Computed properties of Nb2RhS6 (C2/m)

The starting structure is a calculated one from the Alexandria database (agm002237611).

Our DFT code relaxed the cell in r2SCAN+D3(BJ), with our DFT code's soft PAW datasets, plane waves to 500 eV, Gaussian smearing of 0.1 eV. That geometry also served for the hybrid HSE06+D3(BJ) (our DFT code). A copy was also relaxed with rVV10 (our DFT code).

Computing times, on virtual CPUs of a shared AMD EPYC server
Method | k-points | One run
r2SCAN+D3(BJ) (our DFT code) | 10×10×10 | 1.9 min on 2 CPUs
r2SCAN+D3(BJ) (GPAW) | 10×10×10 | not given
rVV10 (our DFT code) | 10×10×10 | 83 s on 2 CPUs
rMS-RPBEl (VASP) | 10×10×10 | not given
r2SCAN+SOC (our DFT code) | 10×10×10 | 2.9 min on 6 CPUs
HSE06+D3(BJ) (our DFT code) | 10×10×10 | 2.7 min on 16 CPUs
One run is the wall time to compute the 9-atom cell from scratch, at fixed geometry with those k-points, plus any analysis of its bands, orbitals and charges, which differs between methods.

The formation energy's elemental references include the S8 molecule. HSE06+D3(BJ) tends to make a metal's bands too wide and its moments too large, so a GGA is often nearer to measurement. The density of states is a broadened average over interpolated bands, and can be 20% or more from the value at the Fermi level itself. The k-mesh alone can make changes of about 3% in the density of states, so its trend here is hardly resolved.

Formation energy (eV/atom): r2SCAN+D3(BJ) gives −1.037, rVV10 gives −0.943
Volume per atom (Å³): r2SCAN+D3(BJ) gives 19.00, rVV10 gives 19.70
Density of states at E_F (states/eV per atom): r2SCAN+D3(BJ) gives 0.24, HSE06+D3(BJ) gives 0.16, rVV10 gives 0.31
Highest phonon at Γ (cm⁻¹): rVV10 gives 372

It has no band gap in r2SCAN+D3(BJ), and the states at the Fermi level are mainly S p and Rh d. It has none in HSE06+D3(BJ) either.

At 0 K, rVV10 finds no imaginary vibration at the zone centre.

The crystal is monoclinic (C2/m). Its primitive cell in JSON:
{"lattice_angstrom": [[0.0, -3.208, 0.0], [-5.9643, 1.604, -0.1382], [-1.3722, 1.604, -8.9674]], "species": ["S", "S", "S", "S", "S", "S", "Nb", "Nb", "Rh"], "fractional": [[0.9913, 0.2193, 0.7633], [0.0087, 0.7807, 0.2367], [0.7845, 0.6923, 0.8768], [0.2155, 0.3077, 0.1232], [0.6594, 0.7792, 0.5396], [0.3406, 0.2208, 0.4604], [0.6833, 0.0757, 0.2908], [0.3167, 0.9243, 0.7092], [0.0, 0.0, 0.0]]}